Relaxed structures: InGaTe2

Films of InGaTe2 with (11-20) faces were cut to different thicknesses. Each has the bulk's composition, and bare surfaces. Indices refer to the conventional cell of the ordered crystal (R-3m). On the cubic axes of the simpler crystal in which Ga and In aren't told apart, (11-20) is of the type {110}. The in-plane lattice was held at the bulk's, and all atoms relaxed.

InGaTe2 (R-3m), relaxed in RPBE (SIESTA):
{"group": "R-3m", "cell": {"a": 4.402, "c": 21.553}, "sites": [["Ga", "3a", 0, 0, 0], ["In", "3b", 0, 0, 0.5], ["Te", "6c", 0, 0, 0.2519]]}

The (11-20) surface of InGaTe2 (R-3m), 4.2 Å film, relaxed in RPBE (SIESTA):
8
Lattice="7.6209 -0.0249 0 -2.5194 7.1964 0 0 0 15.1089" pbc="T T F"
Te 0.771 2.239 6.169
Te 4.331 4.932 6.169
In 3.81 -0.012 6.49
Ga -1.26 3.598 7.539
Ga 0 0 7.57
In 2.551 3.586 8.619
Te 5.59 1.334 8.939
Te -0.489 5.837 8.939

The (11-20) surface of InGaTe2 (R-3m), 6.3 Å film, relaxed in PBEsol (VASP) (doubtful):
12
Lattice="7.3761 0.0035 0 -2.4127 6.8917 0 0 0 17.2177" pbc="T T F"
In 3.688 0.002 5.934
Te 0.8 2.001 6.508
Te 4.163 4.894 6.508
Ga -1.206 3.446 7.321
Ga 0 0 8.609
Te 4.707 1.296 8.609
In 2.482 3.448 8.609
Te 0.256 5.6 8.609
Ga -1.206 3.446 9.897
Te 0.8 2.001 10.71
Te 4.163 4.894 10.71
In 3.688 0.002 11.283

The (11-20) surface of InGaTe2 (R-3m), 6.3 Å film, relaxed in RPBE (SIESTA):
12
Lattice="7.6209 -0.0249 0 -2.5194 7.1964 0 0 0 17.2177" pbc="T T F"
In 3.81 -0.012 5.811
Te 0.826 2.217 6.399
Te 4.275 4.955 6.399
Ga -1.26 3.598 7.278
Ga 0 0 8.609
Te 4.809 1.36 8.609
In 2.551 3.586 8.609
Te 0.292 5.812 8.609
Ga -1.26 3.598 9.94
Te 0.826 2.217 10.819
Te 4.275 4.955 10.819
In 3.81 -0.012 11.407

The (11-20) surface of InGaTe2 (R-3m), 8.4 Å film, relaxed in PBEsol (VASP):
16
Lattice="7.3761 0.0035 0 -2.4127 6.8917 0 0 0 19.3266" pbc="T T F"
In 3.688 0.002 6.228
Te 0.808 1.99 6.208
Te 4.156 4.905 6.208
Ga -1.206 3.446 7.298
Ga 0 0 8.065
In 2.482 3.448 8.133
Te 4.91 1.523 8.664
Te 0.054 5.372 8.664
Te 1.26 1.927 10.662
Te 3.704 4.969 10.662
In 3.688 0.002 11.193
Ga -1.206 3.446 11.262
Ga 0 0 12.029
Te 5.362 1.459 13.118
In 2.482 3.448 13.098
Te -0.399 5.436 13.118
